Relaxed structures: In3GaP4

In In3GaP4, every P atom was replaced by N, As or Sb. Each began in the structure of In3GaP4, and the atoms and the lattice relaxed within its symmetry.

In3GaP4 (Pm), relaxed in PBE (VASP):
{"group": "Pm", "cell": {"a": 6.776, "b": 4.122, "c": 7.151, "beta": 90.01}, "sites": [["Ga", "1b", 0.5001, 0.5, 0.1661], ["In", "1a", 0.4997, 0, 0.6663], ["In", "1a", 0.9985, 0, 0.3279], ["In", "1b", 0.9999, 0.5, 0.8388], ["P", "1a", 0.1208, 0, 0.6648], ["P", "1a", 0.6158, 0, 0.3183], ["P", "1b", 0.1451, 0.5, 0.1682], ["P", "1b", 0.6201, 0.5, 0.8496]]}

In3GaAs4 (Pm), relaxed in PBE (VASP):
{"group": "Pm", "cell": {"a": 7.054, "b": 4.287, "c": 7.438, "beta": 90.01}, "sites": [["As", "1a", 0.1211, 0, 0.665], ["As", "1a", 0.6163, 0, 0.319], ["As", "1b", 0.144, 0.5, 0.1685], ["As", "1b", 0.6206, 0.5, 0.8483], ["Ga", "1b", 0.5002, 0.5, 0.1659], ["In", "1a", 0.4997, 0, 0.666], ["In", "1a", 0.9982, 0, 0.3284], ["In", "1b", 0.9999, 0.5, 0.839]]}

In3GaSb4 (Pm), relaxed in PBE (VASP):
{"group": "Pm", "cell": {"a": 7.581, "b": 4.605, "c": 7.98, "beta": 90.0}, "sites": [["Ga", "1b", 0.5006, 0.5, 0.1664], ["In", "1a", 0.4996, 0, 0.6658], ["In", "1a", 0.9981, 0, 0.3288], ["In", "1b", 0.9994, 0.5, 0.8385], ["Sb", "1a", 0.1216, 0, 0.6653], ["Sb", "1a", 0.6175, 0, 0.3204], ["Sb", "1b", 0.1422, 0.5, 0.1683], ["Sb", "1b", 0.621, 0.5, 0.8465]]}

In3GaAs4 (Pm), held on the lattice of In3GaP4, relaxed in PBE (VASP):
{"group": "Pm", "cell": {"a": 6.776, "b": 4.122, "c": 7.151, "beta": 90.01}, "sites": [["As", "1a", 0.1213, 0, 0.6633], ["As", "1a", 0.6147, 0, 0.3183], ["As", "1b", 0.1458, 0.5, 0.1692], ["As", "1b", 0.6205, 0.5, 0.8499], ["Ga", "1b", 0.5011, 0.5, 0.1676], ["In", "1a", 0.5009, 0, 0.6656], ["In", "1a", 0.9955, 0, 0.3267], ["In", "1b", 0.0002, 0.5, 0.8393]]}
